Relaxed structures: TaNbVN3

In TaNbVN3, every V atom was replaced by Ti or Ru. Each began in the structure of TaNbVN3, and the atoms and the lattice relaxed within its symmetry.

TaNbVN3 (Amm2), relaxed in PBEsol:
{"group": "Amm2", "cell": {"a": 2.795, "b": 2.876, "c": 14.838}, "sites": [["N", "2a", 0, 0, 0.2237], ["N", "2a", 0, 0, 0.5499], ["N", "2a", 0, 0, 0.8926], ["Nb", "2b", 0.5, 0, 0.1075], ["Ta", "2b", 0.5, 0, 0.7818], ["V", "2b", 0.5, 0, 0.4444]]}

TaNbTiN3 (Amm2), relaxed in PBEsol:
{"group": "Amm2", "cell": {"a": 2.804, "b": 2.911, "c": 15.122}, "sites": [["N", "2a", 0, 0, 0.2236], ["N", "2a", 0, 0, 0.553], ["N", "2a", 0, 0, 0.8896], ["Nb", "2b", 0.5, 0, 0.1102], ["Ta", "2b", 0.5, 0, 0.7805], ["Ti", "2b", 0.5, 0, 0.4432]]}

TaNbRuN3 (Amm2), unstable to distortion according to a learned potential, relaxed in r2SCAN:
{"group": "Amm2", "cell": {"a": 2.853, "b": 2.91, "c": 15.793}, "sites": [["N", "2a", 0, 0, 0.2263], ["N", "2a", 0, 0, 0.5724], ["N", "2a", 0, 0, 0.8857], ["Nb", "2b", 0.5, 0, 0.1132], ["Ru", "2b", 0.5, 0, 0.423], ["Ta", "2b", 0.5, 0, 0.7795]]}

TaNbTiN3 (Amm2), held on the lattice of TaNbVN3, relaxed in PBEsol:
{"group": "Amm2", "cell": {"a": 2.795, "b": 2.876, "c": 14.838}, "sites": [["N", "2a", 0, 0, 0.2234], ["N", "2a", 0, 0, 0.5527], ["N", "2a", 0, 0, 0.8902], ["Nb", "2b", 0.5, 0, 0.1098], ["Ta", "2b", 0.5, 0, 0.7805], ["Ti", "2b", 0.5, 0, 0.4433]]}
